Orthorhombic Zr2TaNi4Si4 from first principles

Zr2TaNi4Si4 was modelled from Ti3Ni4Si4 (Immm) by replacing 66.7% of the Ti by Zr in an ordered pattern, then replacing Ti by Ta.

The geometry is from r2SCAN (VASP, 500 eV cutoff) under symmetry constraints. Values from the machine-learned potential MACE-MPA-0 follow a separate relaxation.

Computing times, on virtual CPUs of a shared AMD EPYC server
Method | k-points | One run
r2SCAN (VASP) | 9×9×9 | not given
r2SCAN (GPAW) | 9×9×9 | 36 min on 8 CPUs
MACE-MPA-0 | n/a | under 1 s on 1 CPU
One run is the wall time to compute the 11-atom cell from scratch, at fixed geometry with those k-points, plus any analysis of its bands, orbitals and charges, which differs between methods.

The properties listed below are for a state with no moment on Ni. The density of states is a broadened average over interpolated bands, and can be 20% or more from the value at the Fermi level itself.

The crystal is orthorhombic (Imm2). Its primitive cell in POSCAR format:
Zr2TaNi4Si4
1.0
-3.7915 0 0
0 6.3534 0
1.8957 -3.1767 -6.2819
Si Zr Ta Ni
4 2 1 4
Direct
0.4972 0.687 0.9945
0.4972 0.3075 0.9945
0.7857 0.7857 0.5714
0.2178 0.2178 0.4357
0.9999 0.9999 0.9998
0.126 0.626 0.252
0.8742 0.3742 0.7484
0.6751 0.978 0.3503
0.3258 0.0255 0.6516
0.6751 0.3723 0.3503
0.3258 0.6261 0.6516

Property | Method and value
Formation energy (eV/atom) | r2SCAN gives −0.817, MACE-MPA-0 gives −0.792
Volume per atom (Å³) | r2SCAN gives 13.76, MACE-MPA-0 gives 13.93
Bulk modulus (GPa) | MACE-MPA-0 gives 177
Density of states within 0.4 eV of E_F (states/eV per atom) | r2SCAN gives 0.45

It has no band gap in r2SCAN.

At 0 K, MACE-MPA-0 finds no imaginary vibration in a supercell of 44 atoms.